Relaxed structures: Li4AgCl5

In Li4AgCl5, every Cl atom was replaced by F, Br or I. Each began in the structure of Li4AgCl5, and the atoms and the lattice relaxed within its symmetry.

Li4AgBr5 (R-3m), held on the lattice of Li4AgCl5, relaxed in PBE (VASP):
{"group": "R-3m", "cell": {"a": 3.691, "c": 46.067}, "sites": [["Ag", "3a", 0, 0, 0], ["Br", "3b", 0, 0, 0.5], ["Br", "6c", 0, 0, 0.1027], ["Br", "6c", 0, 0, 0.2943], ["Li", "6c", 0, 0, 0.1987], ["Li", "6c", 0, 0, 0.4041]]}
